Computed properties of NbTiVSi6 (Fmm2)

This crystal was modelled from HfTiVSi6 (Cm; itself made from TiSi2 by substitution) by replacing Hf by Nb.

Structure relaxed by PBEsol in our DFT code. Relaxed separately: the hybrid HSE06 (our DFT code).

Computing times, on virtual CPUs of a shared AMD EPYC server
Method | k-points | One run
PBEsol (our DFT code) | 8×8×5 | 48 s on 1 CPU
r2SCAN (our DFT code) | 8×8×5 | 94 s on 1 CPU
HSE06 (our DFT code) | 8×8×5 | 84 s on 4 CPUs
One run is the wall time to compute the 9-atom cell from scratch, at fixed geometry with those k-points, plus any analysis of its bands, orbitals and charges, which differs between methods.

The resistivity is only the part that phonons cause in a perfect, ordered crystal, by the Boltzmann equation with harmonic phonons and no thermal expansion. In tests, half of 74 compounds measured 1.1 to 2 times r2SCAN's value, or 1.2 to 2.1 times PBEsol's, in part from their defects. A quarter measured more, carbides often several times as much, and a few about a third less than was computed. The mean over directions is the inverse of the mean conductivity, and is near a polycrystal's value. HSE06 tends to make a metal's bands too wide and its moments too large, so a GGA is often nearer to measurement.

The crystal is orthorhombic (Fmm2). Its primitive cell in JSON:
{"lattice_angstrom": [[2.2519, -4.0254, -0.1691], [2.2519, 4.0254, -0.1691], [-1.7446, 0.0, 6.9248]], "species": ["Si", "Si", "Si", "Si", "Si", "Si", "Ti", "V", "Nb"], "fractional": [[0.333, 0.6672, 0.0002], [0.6672, 0.333, 0.0002], [0.9957, 0.3305, 0.3262], [0.3305, 0.9957, 0.3262], [0.6708, 0.0032, 0.674], [0.0032, 0.6708, 0.674], [0.6666, 0.6666, 0.3332], [0.0014, 0.0014, 0.0028], [0.3316, 0.3316, 0.6632]]}

Method | Formation energy (eV/atom) | Volume per atom (Å³) | Resistivity from phonons at 300 K (mean over directions), in μΩ cm | Bulk modulus (GPa)
PBEsol | −0.501 | 13.69 | 24.4 | 170
HSE06 | −0.413 | 13.72 | n/a | n/a

It has no band gap in PBEsol, and the states at the Fermi level are mainly Si p, Ti d and V d. It has none in HSE06 either. N12 in the program VASP disagrees on the formation energy, giving −0.677 eV/atom.

At 0 K, PBEsol finds no imaginary vibration in a supercell of 576 atoms.